Cd2Hg2TeSe3 (P3m1)

Cd2Hg2TeSe3 was derived from CdHgTe2 (P3m1; itself made from CdTe by substitution) by replacing 75% of the Te by Se in an ordered pattern.

Method
PBEsol: plane-wave DFT (VASP), gave the structure
MACE-MPA-0: machine-learned potential, relaxed for itself

Computing times, on virtual CPUs of a shared server
Method | k-points | One run
PBEsol (VASP) | 3×3×3 | 3.3 min on 2 CPUs
MACE-MPA-0 | n/a | under 1 s on 1 CPU
One run is the wall time to compute the 16-atom cell from scratch, at fixed geometry with those k-points, plus any analysis of its bands, orbitals and charges, which differs between methods.

Structure
The crystal is trigonal (P3m1). Its primitive cell in fractional coordinates:
a, b, c = 7.186, 8.791, 8.791 Å; α, β, γ = 60°, 90°, 90°
Cd 0.4791 0.8333 0.8333
Cd 0.5054 0.8209 0.3395
Cd 0.5054 0.3395 0.8209
Cd 0.5054 0.3395 0.3395
Se 0.3773 0.1694 0.6653
Se 0.3773 0.6653 0.6653
Se 0.3773 0.6653 0.1694
Se 0.8741 0.8305 0.3347
Se 0.8741 0.3347 0.8305
Se 0.8741 0.3347 0.3347
Te 0.3758 0.1667 0.1667
Te 0.8712 0.8333 0.8333
Hg 0.006 0.1768 0.6616
Hg 0.9854 0.1667 0.1667
Hg 0.006 0.6616 0.6616
Hg 0.006 0.6616 0.1768

Cd has 3 Se at 2.65 to 2.66 and 1 Te at 2.79 to 2.82 Å; Hg has 3 Se at 2.66 to 2.68 and 1 Te at 2.79 to 2.80 Å.

Properties
Property | Method and value
Formation energy (eV/atom) | PBEsol gives −0.335, MACE-MPA-0 gives −0.398
Volume per atom (Å³) | PBEsol gives 30.05, MACE-MPA-0 gives 32.17
Bulk modulus (GPa) | MACE-MPA-0 gives 37

It has no band gap in PBEsol.

Stability
At 0 K, MACE-MPA-0 finds no imaginary vibration in a supercell of 32 atoms. Its PBEsol energy of mixing from CdHgTe2 and CdHgSe2 in the P3m1 structure is +6 meV/atom.